Relaxed structures: HfZrTiN3

One point defect at a time was put into HfZrTiN3: Ti vacancy; Zr-on-Ti antisite. The perfect cell has 24 atoms. Its lattice was held, and the atoms relaxed.

A neutral Zr-on-Ti antisite in HfZrTiN3 (P3m1), 24-atom cell, relaxed in r2SCAN (VASP):
{"group": "P3m1", "cell": {"a": 6.316, "c": 7.692}, "sites": [["Hf", "1a", 0, 0, 0.007], ["Hf", "3d", 0.501, 0.0019, 0.0052], ["N", "1a", 0, 0, 0.4843], ["N", "1b", "1/3", "2/3", 0.8418], ["N", "1c", "2/3", "1/3", 0.1717], ["N", "3d", 0.1637, 0.3274, 0.1685], ["N", "3d", 0.334, 0.167, 0.8416], ["N", "3d", 0.5039, 0.0078, 0.4892], ["Ti", "3d", 0.333, 0.1665, 0.3355], ["Zr", "1b", "1/3", "2/3", 0.3341], ["Zr", "1c", "2/3", "1/3", 0.6592], ["Zr", "3d", 0.1655, 0.3311, 0.6607]]}
